Relaxed structures: Hf2Au

A uniaxial stress strained Hf2Au along [100]. Positive strain is tensile. The atoms and the rest of the lattice relaxed, so that the only stress is the imposed one.

Hf2Au (I4/mmm), relaxed in PBEsol (GPAW):
{"group": "I4/mmm", "cell": {"a": 3.214, "c": 11.562}, "sites": [["Au", "2a", 0, 0, 0], ["Hf", "4e", 0, 0, 0.338]]}

Hf2Au (I4/mmm), relaxed in revTPSS (VASP):
{"group": "I4/mmm", "cell": {"a": 3.208, "c": 11.552}, "sites": [["Au", "2a", 0, 0, 0], ["Hf", "4e", 0, 0, 0.3381]]}

Hf2Au (I4/mmm), -0.75% uniaxial strain along [100], relaxed in PBEsol (GPAW):
{"group": "Immm", "cell": {"a": 3.19, "b": 3.217, "c": 11.614}, "sites": [["Au", "2a", 0, 0, 0], ["Hf", "4i", 0, 0, 0.338]]}

Hf2Au (I4/mmm), -0.75% uniaxial strain along [100], relaxed in revTPSS (VASP):
{"group": "Immm", "cell": {"a": 3.184, "b": 3.21, "c": 11.605}, "sites": [["Au", "2a", 0, 0, 0], ["Hf", "4i", 0, 0, 0.338]]}

Hf2Au (I4/mmm), -1.5% uniaxial strain along [100], relaxed in PBEsol (GPAW):
{"group": "Immm", "cell": {"a": 3.166, "b": 3.219, "c": 11.666}, "sites": [["Au", "2a", 0, 0, 0], ["Hf", "4i", 0, 0, 0.3379]]}

Hf2Au (I4/mmm), -1.5% uniaxial strain along [100], relaxed in revTPSS (VASP):
{"group": "Immm", "cell": {"a": 3.16, "b": 3.211, "c": 11.657}, "sites": [["Au", "2a", 0, 0, 0], ["Hf", "4i", 0, 0, 0.3379]]}

Hf2Au (I4/mmm), -2.25% uniaxial strain along [100], relaxed in PBEsol (GPAW):
{"group": "Immm", "cell": {"a": 3.142, "b": 3.22, "c": 11.718}, "sites": [["Au", "2a", 0, 0, 0], ["Hf", "4i", 0, 0, 0.3379]]}

Hf2Au (I4/mmm), -2.25% uniaxial strain along [100], relaxed in revTPSS (VASP):
{"group": "Immm", "cell": {"a": 3.136, "b": 3.212, "c": 11.709}, "sites": [["Au", "2a", 0, 0, 0], ["Hf", "4i", 0, 0, 0.3379]]}

Hf2Au (I4/mmm), -2.25% uniaxial strain along [100], other dimensions held, relaxed in PBEsol (GPAW):
{"group": "Immm", "cell": {"a": 3.142, "b": 3.214, "c": 11.562}, "sites": [["Au", "2a", 0, 0, 0], ["Hf", "4i", 0, 0, 0.3379]]}

Hf2Au (I4/mmm), -2.25% uniaxial strain along [100], other dimensions held, relaxed in revTPSS (VASP):
{"group": "Immm", "cell": {"a": 3.136, "b": 3.208, "c": 11.553}, "sites": [["Au", "2a", 0, 0, 0], ["Hf", "4i", 0, 0, 0.338]]}
